Relaxed structures: Nb3In

In Nb3In, a fraction x of the In atoms was replaced by Cd. Every composition used one cell of 8 atoms with 2 of these sites, and the atoms and the lattice relaxed.

Nb3Cd (Pm-3n), unstable to distortion according to a learned potential, relaxed in PBEsol (VASP):
{"group": "Pm-3n", "cell": {"a": 5.233}, "sites": [["Cd", "2a", 0, 0, 0], ["Nb", "6d", 0, 0.25, 0.5]]}
